Relaxed structures: GaAl2As2P

A uniaxial stress strained GaAl2As2P along [100]. Positive strain is tensile. Indices refer to the conventional cell of the ordered crystal (Cm). The atoms and the rest of the lattice relaxed, so that the only stress is the imposed one.

GaAl2As2P (Cm), +1.2% uniaxial strain along [100], relaxed in PBE:
{"group": "Cm", "cell": {"a": 13.321, "b": 3.996, "c": 5.645, "beta": 114.49}, "sites": [["Al", "2a", 0.1717, 0.5, 0.6782], ["Al", "2a", 0.3334, 0, 0.3227], ["As", "2a", 0.1673, 0, 0.417], ["As", "2a", 0.499, 0, 0.7462], ["Ga", "2a", 0.4958, 0.5, 0.002], ["P", "2a", 0.3328, 0.5, 0.084]]}

GaAl2As2P (Cm), +2.4% uniaxial strain along [100], relaxed in PBE:
{"group": "Cm", "cell": {"a": 13.377, "b": 3.992, "c": 5.637, "beta": 113.76}, "sites": [["Al", "2a", 0.172, 0.5, 0.6793], ["Al", "2a", 0.3336, 0, 0.3237], ["As", "2a", 0.167, 0, 0.416], ["As", "2a", 0.4989, 0, 0.745], ["Ga", "2a", 0.496, 0.5, 0.0027], ["P", "2a", 0.3325, 0.5, 0.0832]]}

GaAl2As2P (Cm), +3.6% uniaxial strain along [100], relaxed in PBE:
{"group": "Cm", "cell": {"a": 13.436, "b": 3.987, "c": 5.629, "beta": 113.04}, "sites": [["Al", "2a", 0.1724, 0.5, 0.6803], ["Al", "2a", 0.3337, 0, 0.3247], ["As", "2a", 0.1667, 0, 0.4152], ["As", "2a", 0.4987, 0, 0.744], ["Ga", "2a", 0.4962, 0.5, 0.0033], ["P", "2a", 0.3323, 0.5, 0.0825]]}

GaAl2As2P (Cm), +3.6% uniaxial strain along [100], other dimensions held, relaxed in PBE:
{"group": "Cm", "cell": {"a": 13.465, "b": 4.002, "c": 5.691, "beta": 113.45}, "sites": [["Al", "2a", 0.1722, 0.5, 0.6797], ["Al", "2a", 0.3337, 0, 0.3242], ["As", "2a", 0.1669, 0, 0.4158], ["As", "2a", 0.4988, 0, 0.7446], ["Ga", "2a", 0.4961, 0.5, 0.0029], ["P", "2a", 0.3323, 0.5, 0.0827]]}
